Orthorhombic Pr3CoGe2 from first principles

The starting structure is Materials Project mp-1191367.

VASP relaxed the atoms and the lattice in PBE, with PBE PAW potentials (Co, Ge_d, Pr_3), a 520 eV cutoff, Gaussian smearing of 0.1 eV and 2×6×2 k-points along the computed cell's own vectors. The spins are collinear and spin–orbit coupling is left out, so no moment has an orbital part. An atom's moment is the part within a sphere round it, so the atoms' moments needn't add up to the cell's.

Computing times, on virtual CPUs of a shared Intel Xeon server
Method | k-points | Work | Runs | Total CPU time
PBE (VASP) | 2×6×2 | 1 cell of 24 atoms, relaxed | 5 | 12 h
A total includes any relaxation, mostly from another method's geometry, and further runs for band edges, spin states, other properties or references, whose cells and meshes can differ.

The 4f electrons of Pr are frozen in the core, as in Pr³⁺, so no computed moment includes theirs. By Hund's rules the free ion has 3.2 μB, from spin and orbit together, and a crystal's field can lower that. The PBE formation energy is against the pure elements, each relaxed by the same method, and has no fitted corrections. In a test on known compounds, such values lay typically 0.05 eV per atom from measured enthalpies, and over 0.18 in one case of ten. It doesn't show whether the crystal is stable against other compounds.

Property | Method and value
Net spin moment of the 24-atom cell, without the 4f electrons of Pr | PBE gives 0.00 μB
Formation energy | PBE gives −0.639 eV/atom
Volume | PBE gives 24.95 Å³ per atom

In PBE the state given has no atom with a moment of 0.1 μB or more, and no gap or one of under 0.1 eV. Its spins started with sizes of 2.5 μB on Co. The crystal was first relaxed from a start with parallel spins, and two other patterns of signs were then tried at that geometry. Both ended with much the same moments as the first. An order that wasn't tried may lie lower. The relaxation kept the symmetry of the atoms and their starting spins. Any distortions of under 0.02 Å were then averaged out.

The crystal is orthorhombic, Pnma (No. 62), with a = 12.043 Å, b = 4.265 Å, c = 11.659 Å. These and the sites are of the conventional cell, and the computed one has 24 atoms.

Element | Site | Position | Spin moment in PBE, without the 4f electrons of Pr (μB)
Co | 4c | 0.1322, 1/4, 0.1338 | 0.00
Ge | 4c | 0.0244, 3/4, 0.1846 | 0.00
Ge | 4c | 0.3033, 1/4, 0.0061 | 0.00
Pr | 4c | 0.3818, 1/4, 0.4445 | 0.00
Pr | 4c | 0.0556, 1/4, 0.3716 | 0.00
Pr | 4c | 0.2212, 1/4, 0.7015 | 0.00

The measured lattice constant b is 4.283 Å at 2 K (Manfrinetti et al., 2011), while PBE gives 4.265 Å. The measured lattice constant c is 11.317 Å at 2 K (Manfrinetti et al., 2011), while PBE gives 11.659 Å. The measured lattice constant a is 11.896 Å at 2 K (Manfrinetti et al., 2011), while PBE gives 12.043 Å. The measured ordered moment of Pr is 3.03 μB at 2 K (Manfrinetti et al., 2011; it includes the orbital moment).